Relaxed structures: Sn3Si5

In Sn3Si5, every Si atom was replaced by C or Ge. Each began in the structure of Sn3Si5, and the atoms and the lattice relaxed within its symmetry.

Sn3C5 (P-43m), relaxed in PBEsol (VASP):
{"group": "P-43m", "cell": {"a": 4.677}, "sites": [["C", "1b", 0.5, 0.5, 0.5], ["C", "4e", 0.2975, 0.2975, 0.7025], ["Sn", "3d", 0, 0, 0.5]]}

Sn3Ge5 (P-43m), held on the lattice of Sn3Si5, relaxed in PBEsol (VASP):
{"group": "P-43m", "cell": {"a": 5.848}, "sites": [["Ge", "1b", 0.5, 0.5, 0.5], ["Ge", "4e", 0.2598, 0.2598, 0.7402], ["Sn", "3d", 0, 0, 0.5]]}
